Relaxed structures: Ag2Al

In Ag2Al, a fraction x of the Ag atoms was replaced by Zn. Every composition used one cell of 12 atoms with 8 of these sites, and the atoms and the lattice relaxed.

Zn5Ag3Al4 (Cm), relaxed in LDA (SIESTA):
{"group": "Cm", "cell": {"a": 9.219, "b": 9.453, "c": 4.703, "beta": 120.54}, "sites": [["Ag", "2a", 0.4578, 0.5, 0.0234], ["Ag", "4b", 0.4584, 0.2491, 0.6479], ["Al", "2a", 0.1241, 0.5, 0.6837], ["Al", "2a", 0.1268, 0, 0.6898], ["Al", "4b", 0.1256, 0.25, 0.3155], ["Zn", "2a", 0.2837, 0.5, 0.3406], ["Zn", "2a", 0.2967, 0, 0.3495], ["Zn", "2a", 0.4552, 0, 0.0104], ["Zn", "4b", 0.2937, 0.2463, 0.9879]]}
